Relaxed structures: Ge3Si5

In Ge3Si5, one Ge atom in 12 (site 1 of 3) was replaced by Ga, Sn or Sb. All runs used one cell of 32 atoms, in which the atoms and the lattice relaxed.

Ga substituting for Ge (site 1 of 3) in Ge3Si5 (Pmm2), 1 in 12, relaxed in PBEsol (GPAW):
{"group": "Fmm2", "cell": {"a": 7.777, "b": 15.659, "c": 22.212}, "sites": [["Ga", "4a", 0, 0, 0.9379], ["Ge", "4a", 0, 0, 0.4369], ["Ge", "8c", 0, 0.124, 0.0024], ["Ge", "8c", 0, 0.1247, 0.5026], ["Ge", "8c", 0, 0.2498, 0.9376], ["Ge", "16e", 0.2486, 0.1252, 0.3109], ["Si", "4a", 0, 0, 0.187], ["Si", "4a", 0, 0, 0.6872], ["Si", "8b", 0.25, 0.25, 0.1263], ["Si", "8b", 0.25, 0.25, 0.3742], ["Si", "8c", 0, 0.1252, 0.7472], ["Si", "8c", 0, 0.1256, 0.2465], ["Si", "8c", 0, 0.2499, 0.6869], ["Si", "8d", 0.2493, 0, 0.8724], ["Si", "8d", 0.2498, 0, 0.6257], ["Si", "16e", 0.2488, 0.1257, 0.066]]}

Sn substituting for Ge (site 1 of 3) in Ge3Si5 (Pmm2), 1 in 12, relaxed in PBEsol (GPAW):
{"group": "Fmm2", "cell": {"a": 7.869, "b": 15.688, "c": 22.192}, "sites": [["Ge", "4a", 0, 0, 0.1862], ["Ge", "8c", 0, 0.1242, 0.2525], ["Ge", "8c", 0, 0.1312, 0.7562], ["Ge", "8c", 0, 0.2486, 0.1867], ["Ge", "16e", 0.2481, 0.1261, 0.0597], ["Si", "4a", 0, 0, 0.4369], ["Si", "4a", 0, 0, 0.9368], ["Si", "8b", 0.25, 0.25, 0.124], ["Si", "8b", 0.25, 0.25, 0.3771], ["Si", "8c", 0, 0.125, 0.4974], ["Si", "8c", 0, 0.126, 0.9964], ["Si", "8c", 0, 0.2499, 0.4369], ["Si", "8d", 0.2395, 0, 0.1205], ["Si", "8d", 0.2499, 0, 0.8763], ["Si", "16e", 0.248, 0.1259, 0.3166], ["Sn", "4a", 0, 0, 0.687]]}

Sb substituting for Ge (site 1 of 3) in Ge3Si5 (Pmm2), 1 in 12, relaxed in PBEsol (GPAW):
{"group": "Fmm2", "cell": {"a": 7.872, "b": 15.69, "c": 22.109}, "sites": [["Ge", "4a", 0, 0, 0.8124], ["Ge", "8c", 0, 0.1251, 0.7469], ["Ge", "8c", 0, 0.1339, 0.2423], ["Ge", "8c", 0, 0.2482, 0.8143], ["Ge", "16e", 0.2494, 0.1268, 0.9409], ["Sb", "4a", 0, 0, 0.313], ["Si", "4a", 0, 0, 0.0632], ["Si", "4a", 0, 0, 0.5633], ["Si", "8b", 0.25, 0.25, 0.1228], ["Si", "8b", 0.25, 0.25, 0.3764], ["Si", "8c", 0, 0.125, 0.5033], ["Si", "8c", 0, 0.1254, 0.0036], ["Si", "8c", 0, 0.2499, 0.0634], ["Si", "8d", 0.2354, 0, 0.8808], ["Si", "8d", 0.2499, 0, 0.1232], ["Si", "16e", 0.2463, 0.1253, 0.6826]]}
